Crystal record: LiTaOsGe (F-43m)

LiTaOsGe was built from LiTaOsSi (F-43m) by replacing Si by Ge.

VASP relaxed the cell in r2SCAN, with PBE PAW potentials (Li_sv, Ge_d, Ta_pv, Os), a 520 eV cutoff, Gaussian smearing of 0.02 eV. That geometry also served for the hybrid HSE06 (VASP).

Computing times, on virtual CPUs of a shared Intel Xeon server
Method | k-points | One run
r2SCAN (VASP) | 8×8×8 | not given
mBEEF (VASP) | 8×8×8 | not given
SCAN (GPAW) | 8×8×8 | 77 s on 2 CPUs
HSE06 (VASP) | 4×4×4 | not given
PBE0 (PySCF) | 4×4×4 | not given
RPA@r2SCAN (VASP) | n/a | not given
One run is the wall time to compute the 4-atom cell from scratch, at fixed geometry with those k-points, plus any analysis of its bands, orbitals and charges, which differs between methods. The RPA's time for a cell covers about twenty starts of its program, on the primitive cell and several k-meshes, which count as one run.

Spin-orbit coupling is left out of the gap, though the crystal holds Os. A mobility here is the drift mobility that phonons alone allow, with no impurities, defects or alloy disorder; a Hall mobility can be 0.6 to 2 times that. It is from the Boltzmann equation at the r2SCAN geometry, with bands fitted to a separate HSE06 run and spin–orbit coupling added. The phonons and couplings are PBEsol's, as the program for them takes no meta-GGA. The phonons are adjusted to match the speeds of sound and zone-centre vibrations of r2SCAN (VASP), and PBEsol's permittivity is lowered by a rule tuned to measured ones. In tests with r2SCAN the mobility was 0.7 to 1.2 times the highest measured one for the purest crystals (Si, Ge, GaAs and InP). Across 33 crystals this ratio was typically 1.3, as it was with PBEsol, and between 0.8 and 5 in four cases out of five. A change of under about 10% can be numerical. For electrons, two kinds of valley lie so close in energy that HSE06's usual error could change the mobility greatly.

data_LiTaOsGe
_symmetry_space_group_name_H-M 'F-43m'
_symmetry_Int_Tables_number 216
_cell_length_a 6.115
_cell_length_b 6.115
_cell_length_c 6.115
_cell_angle_alpha 90
_cell_angle_beta 90
_cell_angle_gamma 90
loop_
_atom_site_label
_atom_site_fract_x
_atom_site_fract_y
_atom_site_fract_z
Li1 0 0 0
Ge1 0.25 0.25 0.75
Ta1 0.25 0.25 0.25
Os1 0 0 0.5

At 0 K, r2SCAN finds no imaginary vibration at the zone centre. The RPA's numerical error is about 5 meV per atom in a crystal with a clear gap and 15 in one without, or at times three times that, so it doesn't resolve smaller differences. In RPA@r2SCAN (VASP), at the r2SCAN geometry, this crystal's formation energy from the elements is −0.362 eV/atom.

Property | r2SCAN | HSE06
Band gap (eV) | 0.83 | 1.23
Formation energy (eV/atom) | −0.420 | n/a
Volume per atom (Å³) | 14.29 | n/a
Electron mobility at 300 K (mean over directions), in cm²/(V s) | 315 | n/a

In r2SCAN the gap is indirect; the valence edge is mainly Os d and Ta d; the conduction edge is mainly Ta d. PBE0 typically makes a semiconductor's gap 0.5 eV too wide. The hybrid PBE0 in the program PySCF disagrees on the band gap, giving 1.89 eV. Local-orbital LDA in the program GPAW disagrees on the band gap, giving 0.52 eV.